Relaxed structures: Mg3Au

Biaxial strain was applied to Mg3Au in the (0001) plane. Positive strain is tensile. The atoms and the rest of the lattice relaxed, so that the only stress is the imposed one.

Mg3Au (P63/mmc), -1.6% biaxial strain in the (0001) plane, relaxed in PBE (VASP):
{"group": "P6_3/mmc", "cell": {"a": 4.631, "c": 8.594}, "sites": [["Au", "2c", "1/3", "2/3", 0.25], ["Mg", "2b", 0, 0, 0.25], ["Mg", "4f", "1/3", "2/3", 0.5772]]}

Mg3Au (P63/mmc), -0.8% biaxial strain in the (0001) plane, relaxed in PBE (VASP):
{"group": "P6_3/mmc", "cell": {"a": 4.669, "c": 8.56}, "sites": [["Au", "2c", "1/3", "2/3", 0.25], ["Mg", "2b", 0, 0, 0.25], ["Mg", "4f", "1/3", "2/3", 0.577]]}

Mg3Au (P63/mmc), +0.8% biaxial strain in the (0001) plane, relaxed in PBE (VASP):
{"group": "P6_3/mmc", "cell": {"a": 4.744, "c": 8.504}, "sites": [["Au", "2c", "1/3", "2/3", 0.25], ["Mg", "2b", 0, 0, 0.25], ["Mg", "4f", "1/3", "2/3", 0.5766]]}

Mg3Au (P63/mmc), +1.6% biaxial strain in the (0001) plane, relaxed in PBE (VASP):
{"group": "P6_3/mmc", "cell": {"a": 4.782, "c": 8.483}, "sites": [["Au", "2c", "1/3", "2/3", 0.25], ["Mg", "2b", 0, 0, 0.25], ["Mg", "4f", "1/3", "2/3", 0.5764]]}

Mg3Au (P63/mmc), +1.6% biaxial strain in the (0001) plane, other dimensions held, relaxed in PBE (VASP):
{"group": "P6_3/mmc", "cell": {"a": 4.782, "c": 8.529}, "sites": [["Au", "2c", "1/3", "2/3", 0.25], ["Mg", "2b", 0, 0, 0.25], ["Mg", "4f", "1/3", "2/3", 0.5764]]}
